Relaxed structures: ScIn2N3

In ScIn2N3, every In atom was replaced by Al or Ga. Each began in the structure of ScIn2N3, and the atoms and the lattice relaxed within its symmetry.

ScGa2N3 (P3m1), relaxed in PBEsol (VASP):
{"group": "P3m1", "cell": {"a": 3.259, "c": 8.037}, "sites": [["Ga", "1b", "1/3", "2/3", 0.661], ["Ga", "1c", "2/3", "1/3", 0.3407], ["N", "1a", 0, 0, 0.2625], ["N", "1b", "1/3", "2/3", 0.9032], ["N", "1c", "2/3", "1/3", 0.5837], ["Sc", "1a", 0, 0, 0.999]]}

ScGa2N3 (P3m1), held on the lattice of ScIn2N3, relaxed in PBEsol (VASP):
{"group": "P3m1", "cell": {"a": 3.503, "c": 8.498}, "sites": [["Ga", "1b", "1/3", "2/3", 0.6637], ["Ga", "1c", "2/3", "1/3", 0.3414], ["N", "1a", 0, 0, 0.2591], ["N", "1b", "1/3", "2/3", 0.9067], ["N", "1c", "2/3", "1/3", 0.584], ["Sc", "1a", 0, 0, 0.9951]]}
